Computed properties of SrLaZn2Ga2 (P-3m1)

This crystal was derived from SrYZn2Ga2 (P-3m1) by replacing Y by La.

How was it computed?
Our DFT code relaxed the cell in r2SCAN, with our DFT code's soft PAW datasets, plane waves to 500 eV, Gaussian smearing of 0.1 eV. A copy was also relaxed with PBEsol (our DFT code).

Computing times, on virtual CPUs of a shared AMD EPYC server
Method | k-points | One run
r2SCAN (our DFT code) | 11×11×5 | 63 s on 1 CPU
PBEsol (our DFT code) | 11×11×5 | 40 s on 1 CPU
r2SCAN+rVV10 (VASP) | 11×11×5 | not given
TM (VASP) | 11×11×5 | not given
HSE06 (our DFT code) | 9×9×4 | 41 s on 6 CPUs
HISS (our DFT code) | 9×9×4 | 46 s on 6 CPUs
One run is the wall time to compute the 6-atom cell from scratch, at fixed geometry with those k-points, plus any analysis of its bands, orbitals and charges, which differs between methods.

The plasma energy is the unscreened one, from the bands' slopes on the Fermi surface, which was sampled on a fine grid of its own, and not on the k-mesh. It is not the plasmon's energy, which is shifted by transitions between bands. Among metals that have been measured, Drude fits to optical data mostly come within 10% of such values for simple and noble metals. They are up to about 40% lower for transition metals and their compounds, and lower still for strongly correlated ones. The mean over directions is a root mean square. The resistivity is only the part that phonons cause in a perfect, ordered crystal, by the Boltzmann equation with harmonic phonons and no thermal expansion. In tests, half of 74 compounds measured 1.1 to 2 times r2SCAN's value, or 1.2 to 2.1 times PBEsol's, in part from their defects. A quarter measured more, carbides often several times as much, and a few about a third less than was computed. The mean over directions is the inverse of the mean conductivity, and is near a polycrystal's value.

Where are the atoms?
The crystal is trigonal (P-3m1). Its primitive cell in extended XYZ format, in Å:
6
Lattice="4.5636 0 0 -2.2818 3.9522 0 0 0 8.0214" pbc="T T T"
Zn 0 2.635 2.223
Zn 2.282 1.317 5.798
Ga 0 2.635 5.774
Ga 2.282 1.317 2.247
Sr 0 0 0
La 0 0 4.011

What does the calculation predict?
Formation energy (eV/atom): r2SCAN gives −0.535, PBEsol gives −0.475
Volume per atom (Å³): r2SCAN gives 24.11, PBEsol gives 23.26
Resistivity from phonons at 300 K (mean over directions), in μΩ cm: PBEsol gives 50.1
Drude plasma energy (mean over directions), in eV: r2SCAN gives 3.50, PBEsol gives 3.44

It has no band gap in r2SCAN. It has none in HSE06 or HISS either.

What is known of its stability?
At 0 K, r2SCAN finds an imaginary vibration in a supercell of 192 atoms, which may only come from too few k-points, though PBEsol finds no imaginary vibration in a supercell of 192 atoms.